Relaxed structures: SnGeO4

Biaxial strain was applied to SnGeO4 in the (001) plane. Positive strain is tensile. Indices refer to the conventional cell of the ordered crystal (Pmn21). The atoms and the rest of the lattice relaxed, so that the only stress is the imposed one.

SnGeO4 (Pmn21), -0.8% biaxial strain in the (001) plane, relaxed in PBE (VASP):
{"group": "Pmn2_1", "cell": {"a": 3.068, "b": 9.265, "c": 4.677}, "sites": [["Ge", "2a", 0, 0.8857, 0.0012], ["O", "2a", 0, 0.0224, 0.6936], ["O", "2a", 0, 0.2069, 0.3235], ["O", "2a", 0, 0.5318, 0.6956], ["O", "2a", 0, 0.7391, 0.2889], ["Sn", "2a", 0, 0.3635, 0.9973]]}

SnGeO4 (Pmn21), -1.6% biaxial strain in the (001) plane, relaxed in PBE (VASP):
{"group": "Pmn2_1", "cell": {"a": 3.043, "b": 9.19, "c": 4.723}, "sites": [["Ge", "2a", 0, 0.8857, 0.0012], ["O", "2a", 0, 0.02, 0.6887], ["O", "2a", 0, 0.2093, 0.3278], ["O", "2a", 0, 0.5294, 0.6918], ["O", "2a", 0, 0.7413, 0.2929], ["Sn", "2a", 0, 0.3635, 0.9976]]}

SnGeO4 (Pmn21), -2.4% biaxial strain in the (001) plane, relaxed in PBE (VASP):
{"group": "Pmn2_1", "cell": {"a": 3.019, "b": 9.115, "c": 4.769}, "sites": [["Ge", "2a", 0, 0.8857, 0.001], ["O", "2a", 0, 0.0176, 0.6839], ["O", "2a", 0, 0.2116, 0.3317], ["O", "2a", 0, 0.5272, 0.6891], ["O", "2a", 0, 0.7435, 0.2963], ["Sn", "2a", 0, 0.3634, 0.998]]}

SnGeO4 (Pmn21), -2.4% biaxial strain in the (001) plane, other dimensions held, relaxed in PBE (VASP):
{"group": "Pmn2_1", "cell": {"a": 3.019, "b": 9.115, "c": 4.634}, "sites": [["Ge", "2a", 0, 0.8859, 0.0007], ["O", "2a", 0, 0.0198, 0.689], ["O", "2a", 0, 0.2093, 0.3261], ["O", "2a", 0, 0.5294, 0.6949], ["O", "2a", 0, 0.7418, 0.2915], ["Sn", "2a", 0, 0.3634, 0.9978]]}
